Relaxed structures: MoRu

One point defect at a time was put into MoRu: Ru vacancy; Mo-on-Ru antisite. The perfect cell has 36 atoms. Its lattice was held, and the atoms relaxed.

A neutral Ru vacancy in MoRu (P-6m2), 36-atom cell, relaxed in PBE (VASP):
{"group": "P-6m2", "cell": {"a": 8.309, "c": 8.895}, "sites": [["Mo", "6n", 0.1101, 0.2202, 0.2445], ["Mo", "6n", 0.1115, 0.5557, 0.2523], ["Mo", "6n", 0.4449, 0.2224, 0.2505], ["Ru", "1b", 0, 0, 0.5], ["Ru", "1c", "1/3", "2/3", 0], ["Ru", "1d", "1/3", "2/3", 0.5], ["Ru", "1e", "2/3", "1/3", 0], ["Ru", "1f", "2/3", "1/3", 0.5], ["Ru", "6l", 0.0008, 0.3382, 0], ["Ru", "6m", 0.0012, 0.3322, 0.5]]}

A neutral Mo-on-Ru antisite in MoRu (P-6m2), 36-atom cell, relaxed in PBE (VASP):
{"group": "P-6m2", "cell": {"a": 8.309, "c": 8.895}, "sites": [["Mo", "1a", 0, 0, 0], ["Mo", "6n", 0.1113, 0.5556, 0.2493], ["Mo", "6n", 0.1113, 0.2226, 0.2533], ["Mo", "6n", 0.4441, 0.2221, 0.2491], ["Ru", "1b", 0, 0, 0.5], ["Ru", "1c", "1/3", "2/3", 0], ["Ru", "1d", "1/3", "2/3", 0.5], ["Ru", "1e", "2/3", "1/3", 0], ["Ru", "1f", "2/3", "1/3", 0.5], ["Ru", "6l", 0.3356, 0.0005, 0], ["Ru", "6m", 0, 0.334, 0.5]]}
